Relaxed structures: Li2HOCl

In Li2HOCl, every Li atom was replaced by Na, Cu or Ag. Each began in the structure of Li2HOCl, and the atoms and the lattice relaxed within its symmetry.

Li2HOCl (P4mm), relaxed in rVV10 (VASP):
{"group": "P4mm", "cell": {"a": 3.884, "c": 3.855}, "sites": [["Cl", "1b", 0.5, 0.5, 0.6159], ["H", "1a", 0, 0, 0.3672], ["Li", "2c", 0, 0.5, 0.0113], ["O", "1a", 0, 0, 0.1137]]}

Li2HOCl (P4mm), relaxed in HSE06+D3(BJ) (our DFT code):
{"group": "P4mm", "cell": {"a": 3.834, "c": 3.651}, "sites": [["Cl", "1b", 0.5, 0.5, 0.6004], ["H", "1a", 0, 0, 0.372], ["Li", "2c", 0, 0.5, 0.0191], ["O", "1a", 0, 0, 0.1087]]}

Li2HOCl (P4mm), relaxed in optB88-vdW (SIESTA):
{"group": "P4mm", "cell": {"a": 3.974, "c": 3.655}, "sites": [["Cl", "1b", 0.5, 0.5, 0.5883], ["H", "1a", 0, 0, 0.376], ["Li", "2c", 0, 0.5, 0.0249], ["O", "1a", 0, 0, 0.1053]]}

Na2HOCl (P4mm), relaxed in rVV10 (VASP):
{"group": "P4mm", "cell": {"a": 4.568, "c": 3.695}, "sites": [["Cl", "1b", 0.5, 0.5, 0.5611], ["H", "1a", 0, 0, 0.3819], ["Na", "2c", 0, 0.5, 0.0296], ["O", "1a", 0, 0, 0.1171]]}

Na2HOCl (P4mm), relaxed in HSE06+D3(BJ) (our DFT code):
{"group": "P4mm", "cell": {"a": 4.493, "c": 3.62}, "sites": [["Cl", "1b", 0.5, 0.5, 0.5586], ["H", "1a", 0, 0, 0.3819], ["Na", "2c", 0, 0.5, 0.0313], ["O", "1a", 0, 0, 0.1163]]}

Na2HOCl (P4mm), relaxed in optB88-vdW (SIESTA):
{"group": "P4mm", "cell": {"a": 4.593, "c": 3.696}, "sites": [["Cl", "1b", 0.5, 0.5, 0.5597], ["H", "1a", 0, 0, 0.3797], ["Na", "2c", 0, 0.5, 0.0339], ["O", "1a", 0, 0, 0.1121]]}

Cu2HOCl (P4mm), unstable to distortion according to a learned potential, relaxed in rVV10 (VASP):
{"group": "P4mm", "cell": {"a": 3.909, "c": 4.472}, "sites": [["Cl", "1b", 0.5, 0.5, 0.6108], ["Cu", "2c", 0, 0.5, 0.0045], ["H", "1a", 0, 0, 0.3595], ["O", "1a", 0, 0, 0.1401]]}

Cu2HOCl (P4mm), unstable to distortion according to a learned potential, relaxed in HSE06+D3(BJ) (our DFT code):
{"group": "P4mm", "cell": {"a": 3.866, "c": 4.181}, "sites": [["Cl", "1b", 0.5, 0.5, 0.6125], ["Cu", "2c", 0, 0.5, 0.9916], ["H", "1a", 0, 0, 0.3768], ["O", "1a", 0, 0, 0.1469]]}

Cu2HOCl (P4mm), unstable to distortion according to a learned potential, relaxed in optB88-vdW (SIESTA):
{"group": "P4mm", "cell": {"a": 3.925, "c": 4.275}, "sites": [["Cl", "1b", 0.5, 0.5, 0.5972], ["Cu", "2c", 0, 0.5, 0.0016], ["H", "1a", 0, 0, 0.3758], ["O", "1a", 0, 0, 0.1433]]}

Ag2HOCl (P4mm), unstable to distortion according to a learned potential, relaxed in rVV10 (VASP):
{"group": "P4mm", "cell": {"a": 4.716, "c": 3.504}, "sites": [["Ag", "2c", 0, 0.5, 0.013], ["Cl", "1b", 0.5, 0.5, 0.5613], ["H", "1a", 0, 0, 0.4061], ["O", "1a", 0, 0, 0.1261]]}

Ag2HOCl (P4mm), unstable to distortion according to a learned potential, relaxed in HSE06+D3(BJ) (our DFT code):
{"group": "P4mm", "cell": {"a": 4.603, "c": 3.473}, "sites": [["Ag", "2c", 0, 0.5, 0.0057], ["Cl", "1b", 0.5, 0.5, 0.5603], ["H", "1a", 0, 0, 0.4123], ["O", "1a", 0, 0, 0.1353]]}

Ag2HOCl (P4mm), unstable to distortion according to a learned potential, relaxed in optB88-vdW (SIESTA):
{"group": "P4mm", "cell": {"a": 4.725, "c": 3.425}, "sites": [["Ag", "2c", 0, 0.5, 0.0148], ["Cl", "1b", 0.5, 0.5, 0.5519], ["H", "1a", 0, 0, 0.4142], ["O", "1a", 0, 0, 0.1237]]}
